Computed properties of Mn2SnNi9 (P-3m1)

This crystal was modelled from MnNi3 (Pm-3m) by replacing 33.3% of the Mn by Pt in an ordered pattern, then replacing Pt by Sn.

Method
Structure relaxed by r2SCAN in our DFT code. Relaxed separately: the hybrid HSE06 (our DFT code) and PBEsol (our DFT code).

Computing times, on virtual CPUs of a shared AMD EPYC server
Method | k-points | One run
r2SCAN (our DFT code) | 8×8×6 | 68 s on 2 CPUs
PBEsol (our DFT code) | 8×8×6 | 1.9 min on 1 CPU
r2SCAN (our DFT code, second run) | 8×8×6 | 1.8 min on 1 CPU
MN15-L (VASP) | 8×8×6 | not given
HSE06 (our DFT code) | 8×8×6 | 1.8 min on 16 CPUs
PBEsol+DMFT (w2dynamics) | 10×10×6 | not given
One run is the wall time to compute the 12-atom cell from scratch, at fixed geometry with those k-points, plus any analysis of its bands, orbitals and charges, which differs between methods. DMFT's k-points and times are for primitive cells, which can have fewer atoms, and one run covers its bands and all the iterations of its loop.

r2SCAN tends to overstate a metal's moments. The formation energy's elemental references include antiferromagnetic fcc Mn. HSE06 tends to make a metal's bands too wide and its moments too large, so a GGA is often nearer to measurement. Bulk Mn2SnNi9 was computed with parallel spins. At its relaxed geometry under PBEsol, the lower of two antiparallel starts ends about 20 meV per magnetic atom higher, and no other order was tried. That test may not hold for r2SCAN, which finds much larger moments.

Structure
data_Mn2SnNi9
_symmetry_space_group_name_H-M 'P-3m1'
_symmetry_Int_Tables_number 164
_cell_length_a 5.094
_cell_length_b 5.094
_cell_length_c 6.232
_cell_angle_alpha 90
_cell_angle_beta 90
_cell_angle_gamma 120
loop_
_atom_site_label
_atom_site_fract_x
_atom_site_fract_y
_atom_site_fract_z
Sn1 0 0 0
Mn1 0.6667 0.3333 0.3333
Ni1 0 0.5 0
Ni2 0.1697 0.3393 0.34

Properties
Property | Method and value
Formation energy (eV/atom) | r2SCAN gives −0.159, HSE06 gives −0.244, PBEsol gives −0.107
Spin moment per atom (μB) | r2SCAN gives 0.99, HSE06 gives 1.12, PBEsol gives 0.78
Volume per atom (Å³) | r2SCAN gives 11.67, HSE06 gives 12.06, PBEsol gives 11.34
Bulk modulus (GPa) | PBEsol gives 198

It has no band gap in r2SCAN, and the states at the Fermi level are mainly Ni d. It has none in HSE06 either. Dynamical mean-field theory (PBEsol+DMFT in w2dynamics; U = 6 eV and J = 0.76 eV on Mn d; U = 8.5 eV and J = 0.93 eV on Ni d) describes the paramagnet at 600 K. Such results depend on U and J. The paramagnet is a metal whose carriers scatter off the localised d electrons of Mn, so no mass enhancement is given. It has unscreened d moments of up to 3.5 μB.

Stability
At 0 K, r2SCAN finds no imaginary vibration at the zone centre.